Tetragonal Co2AuIn from first principles

Co2AuIn was derived from Pd2AuIn (P4/mmm) by replacing Pd by Co.

How was it computed?
The geometry is from PBEsol (our DFT code, 420 eV cutoff) under symmetry constraints. Single-point runs followed with r2SCAN+SOC (VASP). Values from the machine-learned potential MACE-MPA-0 follow a separate relaxation.

Computing times, on virtual CPUs of a shared AMD EPYC server
Method | k-points | One run
PBEsol (our DFT code) | 9×9×9 | 27 s on 1 CPU
r2SCAN+SOC (VASP) | 9×9×9 | not given
MACE-MPA-0 | n/a | under 1 s on 1 CPU
PBEsol+DMFT (w2dynamics) | 16×16×16 | not given
One run is the wall time to compute the 4-atom cell from scratch, at fixed geometry with those k-points, plus any analysis of its bands, orbitals and charges, which differs between methods. DMFT's k-points and times are for primitive cells, which can have fewer atoms, and one run covers its bands and all the iterations of its loop.

A machine-learned potential finds that this structure, once disturbed, distorts and gains at least 15 meV per atom. The density of states is a broadened average over interpolated bands, and can be 20% or more from the value at the Fermi level itself. The spins were started parallel, and another order may lie lower.

Where are the atoms?
The crystal is tetragonal (P4/mmm). Its primitive cell in extended XYZ format, in Å:
4
Lattice="3.976 0 0 0 3.976 0 0 0 3.5762" pbc="T T T"
Co 0 1.988 1.788
Co 1.988 0 1.788
In 1.988 1.988 0
Au 0 0 0

What does the calculation predict?
Property | PBEsol | r2SCAN+SOC | MACE-MPA-0
Formation energy (eV/atom) | 0.171 | n/a | 0.180
Spin moment per atom (μB) | 0.50 | 0.75 | n/a
Volume per atom (Å³) | 14.13 | n/a | 15.01
Bulk modulus (GPa) | 171 | n/a | 137
Density of states at E_F (states/eV per atom) | 1.29 | 0.87 | n/a
Shear modulus (GPa) | 56 | n/a | 54

It has no band gap in PBEsol, and the states at the Fermi level are mainly Co d. r2SCAN in our DFT code has no result, as it relaxes the crystal to another structure. SCAN+rVV10 in the program VASP has no result, as it relaxes the crystal to another structure. Dynamical mean-field theory (PBEsol+DMFT in w2dynamics; U = 7.3 eV and J = 0.88 eV on Co d) describes the paramagnet at 600 K. Such results depend on U and J. The paramagnet is a metal whose quasiparticles are damped, so its mass enhancement is rough. It has a mass enhancement of 3.3 and unscreened d moments of up to 1.1 μB.

What is known of its stability?
At 0 K, PBEsol finds no imaginary vibration at the zone centre, though MACE-MPA-0 finds it unstable, with imaginary vibration in a supercell of 32 atoms (down to 79i cm⁻¹). In PBEsol it is unstable against its elements.